InSnBi (Fddd)

InSnBi was modelled from AuSnBi (Fddd) by replacing Au by In.

We optimised the atoms and lattice with plane-wave PBEsol in VASP, keeping the symmetry. For comparison we relaxed it with the machine-learned potential PET-OMat-S.

Computing times, on virtual CPUs of a shared Intel Xeon server
Method | k-points | One run
PBEsol (VASP) | 6×6×6 | 2.5 min on 6 CPUs
r2SCAN (VASP) | 6×6×6 | 5.7 min on 12 CPUs
PET-OMat-S | n/a | 1 s on 1 CPU
One run is the wall time to compute the 12-atom cell from scratch, at fixed geometry with those k-points, plus any analysis of its bands, orbitals and charges, which differs between methods.

An atom moved by 1.0 Å as the cell relaxed, so its bonds may not be those that it was built with. The cell's proportions changed by 36% as it relaxed. A machine-learned potential finds that this structure, once disturbed, distorts and gains at least 28 meV per atom. The density of states is a broadened average over interpolated bands, and can be 20% or more from the value at the Fermi level itself.

The crystal is orthorhombic (Fddd). Its primitive cell in POSCAR format:
InSnBi
1.0
3.2309 -5.6906 0
6.5417 -0.1662 0
-1.6554 -2.7622 9.379
Sn In Bi
4 4 4
Direct
0.3428 0.1572 0.3144
0.9072 0.0928 0.1856
0.1572 0.3428 0.6856
0.0928 0.9072 0.8144
0.8356 0.6644 0.3289
0.4144 0.5856 0.1711
0.6644 0.8356 0.6711
0.5856 0.4144 0.8289
0.0136 0.0136 0.5
0.2364 0.2364 0
0.4864 0.4864 0.5
0.7636 0.7636 0

At 0 K, PET-OMat-S finds it unstable, with imaginary vibration at the zone centre (down to 27i cm⁻¹). In PBEsol it is unstable against its elements.

Property | Method and value
Formation energy (eV/atom) | PBEsol gives 0.044, PET-OMat-S gives 0.066
Volume per atom (Å³) | PBEsol gives 28.68, PET-OMat-S gives 30.55
Density of states within 0.4 eV of E_F (states/eV per atom) | PBEsol gives 0.51

It has no band gap in PBEsol.